Relaxed structures: B2NP

In B2NP, every P atom was replaced by As or Sb. Each began in the structure of B2NP, and the atoms and the lattice relaxed within its symmetry.

B2NAs (P-6m2), held on the lattice of B2NP, relaxed in rev-vdW-DF2 (VASP):
{"group": "P-6m2", "cell": {"a": 2.92, "c": 6.646}, "sites": [["As", "1d", "1/3", "2/3", 0.5], ["B", "1a", 0, 0, 0], ["B", "1b", 0, 0, 0.5], ["N", "1e", "2/3", "1/3", 0]]}
